Relaxed structures: Na3AlAs2

In Na3AlAs2, a fraction x of the As atoms was replaced by P. Every composition used one cell of 12 atoms with 4 of these sites, and the atoms and the lattice relaxed.

Na3AlAs2 (Ibam), relaxed in r2SCAN (our DFT code):
{"group": "Ibam", "cell": {"a": 6.899, "b": 13.598, "c": 6.159}, "sites": [["Al", "4b", 0, 0.5, 0.25], ["As", "8j", 0.2018, 0.3962, 0], ["Na", "4a", 0, 0, 0.25], ["Na", "8j", 0.1904, 0.3115, 0.5]]}

Na3AlAs2 (Ibam), relaxed in LDA (GPAW):
{"group": "Ibam", "cell": {"a": 6.699, "b": 13.483, "c": 6.07}, "sites": [["Al", "4b", 0, 0.5, 0.25], ["As", "8j", 0.2041, 0.3941, 0], ["Na", "4a", 0, 0, 0.25], ["Na", "8j", 0.1983, 0.3126, 0.5]]}

Na3AlAs2 (Ibam), relaxed in vdW-DF-C09 (SIESTA):
{"group": "Ibam", "cell": {"a": 6.63, "b": 13.795, "c": 6.221}, "sites": [["Al", "4b", 0, 0.5, 0.25], ["As", "8j", 0.2045, 0.3928, 0], ["Na", "4a", 0, 0, 0.25], ["Na", "8j", 0.2171, 0.316, 0.5]]}

Na6Al2As3P (Cm), relaxed in PBEsol (our DFT code):
{"group": "Cm", "cell": {"a": 15.119, "b": 6.121, "c": 6.822, "beta": 116.67}, "sites": [["Al", "4b", 0.0007, 0.2473, 0.5017], ["As", "2a", 0.1065, 0.5, 0.8087], ["As", "2a", 0.3943, 0.5, 0.601], ["As", "2a", 0.3966, 0, 0.195], ["Na", "2a", 0.1858, 0.5, 0.4889], ["Na", "2a", 0.1906, 0, 0.8734], ["Na", "2a", 0.3064, 0, 0.4981], ["Na", "2a", 0.3148, 0.5, 0.1172], ["Na", "4b", 0.0024, 0.2482, 0.0047], ["P", "2a", 0.0989, 0, 0.405]]}

Na6Al2As3P (Cm), relaxed in vdW-DF-C09 (SIESTA):
{"group": "Cm", "cell": {"a": 15.185, "b": 6.175, "c": 6.626, "beta": 115.75}, "sites": [["Al", "4b", 0.0007, 0.2473, 0.5017], ["As", "2a", 0.1092, 0.5, 0.8137], ["As", "2a", 0.3918, 0.5, 0.601], ["As", "2a", 0.3938, 0, 0.1899], ["Na", "2a", 0.1821, 0.5, 0.4633], ["Na", "2a", 0.1862, 0, 0.891], ["Na", "2a", 0.311, 0, 0.5245], ["Na", "2a", 0.3187, 0.5, 0.0997], ["Na", "4b", 0.0022, 0.2484, 0.0041], ["P", "2a", 0.1016, 0, 0.4052]]}

Na3AlAsP (C2/m), relaxed in PBEsol (our DFT code):
{"group": "C2/m", "cell": {"a": 14.992, "b": 6.089, "c": 6.788, "beta": 116.62}, "sites": [["Al", "4h", 0, 0.2552, 0.5], ["As", "4i", 0.1057, 0, 0.8073], ["Na", "4g", 0, 0.2535, 0], ["Na", "4i", 0.1877, 0.5, 0.8748], ["Na", "4i", 0.1915, 0, 0.4963], ["P", "4i", 0.1002, 0.5, 0.402]]}

Na3AlAsP (C2/m), relaxed in LDA (GPAW):
{"group": "C2/m", "cell": {"a": 14.812, "b": 6.004, "c": 6.647, "beta": 116.37}, "sites": [["Al", "4h", 0, 0.2549, 0.5], ["As", "4i", 0.1071, 0, 0.8107], ["Na", "4g", 0, 0.2534, 0], ["Na", "4i", 0.187, 0.5, 0.8782], ["Na", "4i", 0.1909, 0, 0.4917], ["P", "4i", 0.1016, 0.5, 0.4016]]}

Na3AlAsP (C2/m), relaxed in r2SCAN+D3(BJ)-ATM (our DFT code):
{"group": "C2/m", "cell": {"a": 14.923, "b": 6.044, "c": 6.698, "beta": 116.35}, "sites": [["Al", "4h", 0, 0.2551, 0.5], ["As", "4i", 0.1066, 0, 0.8093], ["Na", "4g", 0, 0.2535, 0], ["Na", "4i", 0.1861, 0.5, 0.8809], ["Na", "4i", 0.1894, 0, 0.4859], ["P", "4i", 0.1012, 0.5, 0.402]]}

Na3AlAsP (C2/m), relaxed in vdW-DF-C09 (SIESTA):
{"group": "C2/m", "cell": {"a": 15.062, "b": 6.139, "c": 6.606, "beta": 115.79}, "sites": [["Al", "4h", 0, 0.2552, 0.5], ["As", "4i", 0.1083, 0, 0.8123], ["Na", "4g", 0, 0.2531, 0], ["Na", "4i", 0.1833, 0.5, 0.8916], ["Na", "4i", 0.1873, 0, 0.4711], ["P", "4i", 0.1026, 0.5, 0.4019]]}

Na6Al2AsP3 (Cm), relaxed in PBEsol (our DFT code):
{"group": "Cm", "cell": {"a": 14.898, "b": 6.042, "c": 6.764, "beta": 116.85}, "sites": [["Al", "4b", 0.0007, 0.2525, 0.4994], ["As", "2a", 0.3929, 0.5, 0.1866], ["Na", "2a", 0.1853, 0.5, 0.8755], ["Na", "2a", 0.1943, 0, 0.5106], ["Na", "2a", 0.3065, 0, 0.1218], ["Na", "2a", 0.3115, 0.5, 0.5104], ["Na", "4b", 0.0024, 0.2517, 0.0001], ["P", "2a", 0.1002, 0, 0.7938], ["P", "2a", 0.1025, 0.5, 0.404], ["P", "2a", 0.4007, 0, 0.5983]]}

Na6Al2AsP3 (Cm), relaxed in vdW-DF-C09 (SIESTA):
{"group": "Cm", "cell": {"a": 14.955, "b": 6.087, "c": 6.608, "beta": 116.08}, "sites": [["Al", "4b", 0.0007, 0.2525, 0.4995], ["As", "2a", 0.3905, 0.5, 0.1819], ["Na", "2a", 0.1817, 0.5, 0.8901], ["Na", "2a", 0.1898, 0, 0.4866], ["Na", "2a", 0.311, 0, 0.1075], ["Na", "2a", 0.3155, 0.5, 0.5333], ["Na", "4b", 0.0022, 0.2516, 0.0003], ["P", "2a", 0.1027, 0, 0.7986], ["P", "2a", 0.1048, 0.5, 0.4037], ["P", "2a", 0.3983, 0, 0.5987]]}

Na3AlP2 (Ibam), relaxed in LDA (GPAW):
{"group": "Ibam", "cell": {"a": 6.606, "b": 13.054, "c": 5.921}, "sites": [["Al", "4b", 0, 0.5, 0.25], ["Na", "4a", 0, 0, 0.25], ["Na", "8j", 0.1917, 0.3096, 0.5], ["P", "8j", 0.1998, 0.397, 0]]}

Na3AlP2 (Ibam), relaxed in r2SCAN+D3(BJ)-ATM (our DFT code):
{"group": "Ibam", "cell": {"a": 6.652, "b": 13.161, "c": 5.96}, "sites": [["Al", "4b", 0, 0.5, 0.25], ["Na", "4a", 0, 0, 0.25], ["Na", "8j", 0.1962, 0.3109, 0.5], ["P", "8j", 0.1989, 0.3974, 0]]}

Na3AlP2 (Ibam), relaxed in SCAN+rVV10 (VASP):
{"group": "Ibam", "cell": {"a": 6.677, "b": 13.128, "c": 5.972}, "sites": [["Al", "4b", 0, 0.5, 0.25], ["Na", "4a", 0, 0, 0.25], ["Na", "8j", 0.1925, 0.311, 0.5], ["P", "8j", 0.1986, 0.3978, 0]]}

Na3AlP2 (Ibam), relaxed in vdW-DF-C09 (SIESTA):
{"group": "Ibam", "cell": {"a": 6.592, "b": 13.314, "c": 6.045}, "sites": [["Al", "4b", 0, 0.5, 0.25], ["Na", "4a", 0, 0, 0.25], ["Na", "8j", 0.2061, 0.3131, 0.5], ["P", "8j", 0.2006, 0.3961, 0]]}
